Relaxed structures: GeClBr

In GeClBr, every Cl atom was replaced by F or I. Each began in the structure of GeClBr, and the atoms and the lattice relaxed within its symmetry.

GeClBr (C2/m), relaxed in rVV10 (our DFT code) (doubtful: it relaxed to a cell whose proportions differ from the given one's by over 8%):
{"group": "C2/m", "cell": {"a": 12.306, "b": 4.007, "c": 7.031, "beta": 100.87}, "sites": [["Br", "4i", 0.1126, 0, 0.852], ["Cl", "4i", 0.1284, 0.5, 0.3974], ["Ge", "4i", 0.2439, 0.5, 0.738]]}

GeClBr (C2/m), relaxed in LDA (GPAW):
{"group": "C2/m", "cell": {"a": 11.867, "b": 3.859, "c": 6.816, "beta": 100.64}, "sites": [["Br", "4i", 0.1138, 0, 0.8504], ["Cl", "4i", 0.128, 0.5, 0.4019], ["Ge", "4i", 0.2499, 0.5, 0.741]]}

GeClBr (C2/m), relaxed in vdW-DF2 (VASP):
{"group": "C2/m", "cell": {"a": 12.681, "b": 4.127, "c": 7.317, "beta": 100.59}, "sites": [["Br", "4i", 0.1126, 0, 0.8475], ["Cl", "4i", 0.1302, 0.5, 0.4052], ["Ge", "4i", 0.2357, 0.5, 0.7308]]}

GeFBr (C2/m), relaxed in r2SCAN+rVV10 (our DFT code):
{"group": "C2/m", "cell": {"a": 10.613, "b": 3.818, "c": 7.372, "beta": 104.63}, "sites": [["Br", "4i", 0.1093, 0, 0.7889], ["F", "4i", 0.1618, 0.5, 0.4651], ["Ge", "4i", 0.2393, 0, 0.2895]]}

GeFBr (C2/m), relaxed in rVV10 (our DFT code):
{"group": "C2/m", "cell": {"a": 10.333, "b": 3.92, "c": 7.239, "beta": 103.12}, "sites": [["Br", "4i", 0.1037, 0, 0.8036], ["F", "4i", 0.1591, 0.5, 0.453], ["Ge", "4i", 0.2368, 0, 0.288]]}

GeFBr (C2/m), relaxed in LDA (CP2K):
{"group": "C2/m", "cell": {"a": 10.116, "b": 3.801, "c": 6.986, "beta": 104.55}, "sites": [["Br", "4i", 0.1043, 0, 0.7964], ["F", "4i", 0.1613, 0.5, 0.4505], ["Ge", "4i", 0.2327, 0, 0.2843]]}

GeIBr (C2/m), relaxed in rVV10 (our DFT code):
{"group": "C2/m", "cell": {"a": 13.631, "b": 4.195, "c": 7.204, "beta": 102.41}, "sites": [["Br", "4i", 0.1289, 0, 0.8713], ["Ge", "4i", 0.248, 0, 0.2426], ["I", "4i", 0.113, 0.5, 0.3551]]}

GeIBr (C2/m), relaxed in LDA (GPAW):
{"group": "C2/m", "cell": {"a": 13.316, "b": 4.045, "c": 6.957, "beta": 102.48}, "sites": [["Br", "4i", 0.1302, 0, 0.8699], ["Ge", "4i", 0.2497, 0, 0.244], ["I", "4i", 0.1141, 0.5, 0.3557]]}

GeIBr (C2/m), relaxed in vdW-DF2 (VASP):
{"group": "C2/m", "cell": {"a": 14.18, "b": 4.345, "c": 7.473, "beta": 102.42}, "sites": [["Br", "4i", 0.1328, 0, 0.8766], ["Ge", "4i", 0.2392, 0, 0.2348], ["I", "4i", 0.1138, 0.5, 0.3517]]}
